Relaxed structures: LaZn2GaAl

The outermost plane of Al on both faces of a (100) film of LaZn2GaAl was replaced by In, Sn or Pb. The film has 25 atoms in its cell. They relaxed, at the in-plane lattice that an earlier step gave it.

A (100) film of LaZn2GaAl, about 10 Å thick ({100} on the underlying tetragonal axes), relaxed in PBEsol:
25
Lattice="4.2152 0 0 0 10.786 0 0 0 21.4076" pbc="T T F"
Ga 2.108 1.344 6.355
Al 0 7.998 6.441
La 2.108 5.338 6.523
Zn 2.108 9.516 6.463
Zn 0 2.683 6.562
La 0 10.766 8.528
Al 2.108 2.675 8.628
Zn 0 4.109 8.597
Ga 0 6.577 8.567
Zn 2.108 8.041 8.572
Ga 2.108 1.138 10.704
Zn 0 2.663 10.704
La 2.108 5.396 10.704
Al 0 8.082 10.704
Zn 2.108 9.471 10.704
Al 2.108 2.675 12.779
Zn 0 4.109 12.81
Ga 0 6.577 12.841
Zn 2.108 8.041 12.836
La 0 10.766 12.88
Zn 0 2.683 14.846
La 2.108 5.338 14.885
Zn 2.108 9.516 14.945
Al 0 7.998 14.967
Ga 2.108 1.344 15.052

A (100) film of LaZn2GaAl, about 10 Å thick ({100} on the underlying tetragonal axes), relaxed in r2SCAN:
25
Lattice="4.2152 0 0 0 10.786 0 0 0 21.4076" pbc="T T F"
Ga 2.108 1.355 6.293
La 2.108 5.331 6.442
Al 0 8.001 6.398
Zn 2.108 9.519 6.39
Zn 0 2.675 6.515
Ga 0 6.586 8.536
Zn 2.108 8.049 8.533
La 0 10.764 8.506
Al 2.108 2.66 8.589
Zn 0 4.103 8.563
Ga 2.108 1.158 10.704
Zn 0 2.678 10.704
La 2.108 5.386 10.704
Al 0 8.07 10.704
Zn 2.108 9.466 10.704
Al 2.108 2.66 12.818
Zn 0 4.103 12.845
Ga 0 6.586 12.872
Zn 2.108 8.049 12.874
La 0 10.764 12.902
Zn 0 2.675 14.893
La 2.108 5.331 14.966
Al 0 8.001 15.01
Zn 2.108 9.519 15.018
Ga 2.108 1.355 15.115

A (100) film of LaZn2GaAl, about 10 Å thick ({100} on the underlying tetragonal axes), with In for the outermost Al, relaxed in PBEsol:
25
Lattice="4.2152 0 0 0 10.786 0 0 0 21.6979" pbc="T T F"
In 0 7.926 6.269
Ga 2.108 1.413 6.484
Zn 2.108 9.64 6.605
Zn 0 2.707 6.71
La 2.108 5.238 6.653
Ga 0 6.581 8.682
Zn 2.108 8.037 8.693
La 0 10.777 8.681
Al 2.108 2.662 8.803
Zn 0 4.107 8.769
Ga 2.108 1.103 10.849
Zn 0 2.644 10.849
La 2.108 5.428 10.849
Al 0 8.051 10.849
Zn 2.108 9.443 10.849
Al 2.108 2.662 12.895
Zn 0 4.107 12.929
Ga 0 6.581 13.016
Zn 2.108 8.037 13.005
La 0 10.777 13.017
Zn 0 2.707 14.988
La 2.108 5.238 15.045
Zn 2.108 9.64 15.093
Ga 2.108 1.413 15.214
In 0 7.926 15.429

A (100) film of LaZn2GaAl, about 10 Å thick ({100} on the underlying tetragonal axes), with In for the outermost Al, relaxed in r2SCAN:
25
Lattice="4.2152 0 0 0 10.786 0 0 0 21.6979" pbc="T T F"
In 0 7.932 6.204
Ga 2.108 1.421 6.422
Zn 2.108 9.652 6.524
La 2.108 5.226 6.575
Zn 0 2.693 6.67
Zn 0 4.102 8.734
Ga 0 6.593 8.651
Zn 2.108 8.048 8.662
La 0 10.771 8.658
Al 2.108 2.645 8.761
Ga 2.108 1.124 10.849
Zn 0 2.66 10.849
La 2.108 5.412 10.849
Al 0 8.038 10.849
Zn 2.108 9.444 10.849
Al 2.108 2.645 12.937
Zn 0 4.102 12.964
Ga 0 6.593 13.047
Zn 2.108 8.048 13.036
La 0 10.771 13.04
Zn 0 2.693 15.028
La 2.108 5.226 15.123
Zn 2.108 9.652 15.174
Ga 2.108 1.421 15.276
In 0 7.932 15.494

A (100) film of LaZn2GaAl, about 10 Å thick ({100} on the underlying tetragonal axes), with Sn for the outermost Al, relaxed in PBEsol:
25
Lattice="4.2152 0 0 0 10.786 0 0 0 21.6979" pbc="T T F"
Sn 0 7.945 6.361
Ga 2.108 1.376 6.493
Zn 0 2.69 6.683
La 2.108 5.283 6.684
Zn 2.108 9.594 6.663
Zn 0 4.097 8.736
Ga 0 6.565 8.737
La 0 10.777 8.678
Al 2.108 2.673 8.785
Zn 2.108 8.037 8.756
Ga 2.108 1.146 10.849
Zn 0 2.655 10.849
La 2.108 5.382 10.849
Al 0 8.101 10.849
Zn 2.108 9.488 10.849
Al 2.108 2.673 12.913
Zn 2.108 8.037 12.942
Zn 0 4.097 12.962
Ga 0 6.565 12.961
La 0 10.777 13.02
Zn 0 2.69 15.015
La 2.108 5.283 15.014
Zn 2.108 9.594 15.035
Ga 2.108 1.376 15.205
Sn 0 7.945 15.337

A (100) film of LaZn2GaAl, about 10 Å thick ({100} on the underlying tetragonal axes), with Sn for the outermost Al, relaxed in r2SCAN:
25
Lattice="4.2152 0 0 0 10.786 0 0 0 21.6979" pbc="T T F"
Sn 0 7.954 6.307
Ga 2.108 1.383 6.432
Zn 0 2.677 6.643
La 2.108 5.269 6.61
Zn 2.108 9.6 6.58
Al 2.108 2.659 8.747
Zn 0 4.092 8.703
Ga 0 6.576 8.704
Zn 2.108 8.048 8.725
La 0 10.776 8.652
Ga 2.108 1.163 10.849
Zn 0 2.665 10.849
La 2.108 5.376 10.849
Al 0 8.089 10.849
Zn 2.108 9.485 10.849
Al 2.108 2.659 12.951
Zn 0 4.092 12.995
Ga 0 6.576 12.993
Zn 2.108 8.048 12.972
La 0 10.776 13.046
Zn 0 2.677 15.055
La 2.108 5.269 15.088
Zn 2.108 9.6 15.118
Ga 2.108 1.383 15.266
Sn 0 7.954 15.391

A (100) film of LaZn2GaAl, about 10 Å thick ({100} on the underlying tetragonal axes), with Pb for the outermost Al, relaxed in PBEsol:
25
Lattice="4.2152 0 0 0 10.786 0 0 0 21.6979" pbc="T T F"
Pb 0 7.922 6.199
Ga 2.108 1.412 6.488
Zn 0 2.696 6.704
La 2.108 5.21 6.69
Zn 2.108 9.655 6.677
Ga 0 6.579 8.703
Zn 2.108 8.044 8.722
La 0 10.778 8.69
Al 2.108 2.667 8.81
Zn 0 4.102 8.761
Ga 2.108 1.119 10.849
Zn 0 2.643 10.849
La 2.108 5.411 10.849
Al 0 8.08 10.849
Zn 2.108 9.459 10.849
Al 2.108 2.667 12.888
Zn 0 4.102 12.937
Ga 0 6.579 12.995
Zn 2.108 8.044 12.975
La 0 10.778 13.008
Zn 0 2.696 14.994
La 2.108 5.21 15.008
Zn 2.108 9.655 15.021
Ga 2.108 1.412 15.21
Pb 0 7.922 15.499

A (100) film of LaZn2GaAl, about 10 Å thick ({100} on the underlying tetragonal axes), with Pb for the outermost Al, relaxed in r2SCAN:
25
Lattice="4.2152 0 0 0 10.786 0 0 0 21.6979" pbc="T T F"
Pb 0 7.929 6.125
Ga 2.108 1.411 6.431
La 2.108 5.205 6.615
Zn 2.108 9.651 6.593
Zn 0 2.679 6.667
Zn 0 4.1 8.726
Ga 0 6.595 8.669
Zn 2.108 8.058 8.696
La 0 10.771 8.662
Al 2.108 2.657 8.77
Ga 2.108 1.141 10.849
Zn 0 2.656 10.849
La 2.108 5.407 10.849
Al 0 8.071 10.849
Zn 2.108 9.46 10.849
Al 2.108 2.657 12.928
Zn 0 4.1 12.971
Ga 0 6.595 13.029
Zn 2.108 8.058 13.002
La 0 10.771 13.036
Zn 0 2.679 15.031
La 2.108 5.205 15.083
Zn 2.108 9.651 15.105
Ga 2.108 1.411 15.267
Pb 0 7.929 15.573
